Relaxed structures: Hf2SnS6

In a sheet of Hf2SnS6, a fraction x of the S atoms was replaced by O. Every composition used one cell of 9 atoms with 6 of these sites, and the atoms and the in-plane lattice relaxed.

A sheet of Hf2SnS5O, relaxed in PBEsol (VASP):
9
Lattice="0.6728 -3.5252 0 8.5902 3.4663 0 0 0 16.0306" pbc="T T F"
S 2.14 -1.418 6.46
S 5.111 0.975 6.589
S 8.238 -0.255 6.798
Sn 2.961 0.565 7.786
Hf 8.864 1.692 8.225
Hf 6.113 -0.66 8.27
O 4.253 -1.015 8.772
S 1.198 0.229 9.543
S 6.859 1.309 9.695

A sheet of Hf2SnS3O3, relaxed in PBEsol (VASP):
9
Lattice="0.6317 -3.3096 0 8.418 3.3217 0 0 0 15.8512" pbc="T T F"
S 2.358 -1.265 6.444
S 7.997 -0.189 6.364
O 4.899 0.935 7.238
Hf 6.156 -0.54 7.949
Sn 2.896 0.553 8.017
Hf 8.668 1.654 8.036
O 0.78 0.149 8.802
O 6.871 1.311 8.856
S 4.072 -0.938 9.623

A sheet of Hf2SnSO5, relaxed in PBEsol (VASP):
9
Lattice="0.6123 -3.2079 0 8.0404 3.197 0 0 0 15.6718" pbc="T T F"
S 7.678 -0.197 6.255
O 2.2 -1.242 6.98
O 4.597 0.877 7.015
Hf 0.309 -1.603 7.905
Hf 5.81 -0.554 7.909
Sn 2.758 0.526 7.93
O 0.836 0.16 8.825
O 6.522 1.245 8.785
O 3.98 -0.903 8.919

A sheet of Hf2SnO6, relaxed in PBEsol (VASP):
9
Lattice="0.6005 -3.1464 0 7.9149 3.1411 0 0 0 15.5821" pbc="T T F"
O 2.108 -1.228 6.809
O 7.574 -0.185 6.83
O 4.56 0.87 6.819
Hf 5.763 -0.531 7.77
Sn 2.714 0.518 7.791
Hf 8.18 1.561 7.812
O 3.92 -0.882 8.773
O 0.867 0.165 8.763
O 6.369 1.216 8.752
